Relaxed structures: GaAl2PAs2

Films of GaAl2PAs2 with (010) faces were cut to different thicknesses. Each has the bulk's composition, and bare surfaces. Indices refer to the conventional cell of the ordered crystal (Imm2). The in-plane lattice was held at the bulk's, and all atoms relaxed.

The (010) surface of GaAl2PAs2 (Imm2), 6.0 Å film, relaxed in PBE (VASP):
6
Lattice="4.0043 0 0 0 5.6548 0 0 0 16.9948" pbc="T T F"
As 0 1.405 6.251
Al 2.002 2.645 6.91
Ga 0 0.2 8.497
P 2.002 4.424 8.497
Al 2.002 2.645 10.085
As 0 1.405 10.744

The (010) surface of GaAl2PAs2 (Imm2), 18.0 Å film, relaxed in PBE (VASP):
18
Lattice="4.0043 0 0 0 5.6548 0 0 0 28.997" pbc="T T F"
As 0 1.317 6.251
Al 2.002 2.494 7.005
Ga 0 0.023 8.397
P 2.002 4.309 8.502
As 0 1.462 10.465
Al 2.002 2.924 10.462
Al 0 0.1 12.542
As 2.002 4.31 12.511
P 0 1.47 14.498
Ga 2.002 2.822 14.498
Al 0 0.1 16.455
As 2.002 4.31 16.486
As 0 1.462 18.532
Al 2.002 2.924 18.535
P 2.002 4.309 20.495
Ga 0 0.023 20.6
Al 2.002 2.494 21.992
As 0 1.317 22.746
